Relaxed structures: CaMgCuO3

Hydrostatic pressure was applied to CaMgCuO3. The atoms and the lattice relaxed at each pressure.

CaMgCuO3 (Imm2), at 4 GPa, relaxed in PBEsol (Quantum ESPRESSO):
{"group": "Imm2", "cell": {"a": 3.022, "b": 3.717, "c": 11.512}, "sites": [["Ca", "2b", 0, 0.5, 0.6512], ["Cu", "2b", 0, 0.5, 0.0011], ["Mg", "2b", 0, 0.5, 0.3493], ["O", "2a", 0, 0, 0.9892], ["O", "2b", 0, 0.5, 0.1699], ["O", "2b", 0, 0.5, 0.8393]]}

CaMgCuO3 (Imm2), at 8 GPa, relaxed in PBEsol (Quantum ESPRESSO):
{"group": "Imm2", "cell": {"a": 2.978, "b": 3.691, "c": 11.451}, "sites": [["Ca", "2b", 0, 0.5, 0.6512], ["Cu", "2b", 0, 0.5, 0.0013], ["Mg", "2b", 0, 0.5, 0.3492], ["O", "2a", 0, 0, 0.989], ["O", "2b", 0, 0.5, 0.1703], ["O", "2b", 0, 0.5, 0.8391]]}

CaMgCuO3 (Imm2), at 12 GPa, relaxed in PBEsol (Quantum ESPRESSO):
{"group": "Imm2", "cell": {"a": 2.939, "b": 3.669, "c": 11.393}, "sites": [["Ca", "2b", 0, 0.5, 0.6512], ["Cu", "2b", 0, 0.5, 0.0015], ["Mg", "2b", 0, 0.5, 0.3491], ["O", "2a", 0, 0, 0.9887], ["O", "2b", 0, 0.5, 0.1706], ["O", "2b", 0, 0.5, 0.8389]]}
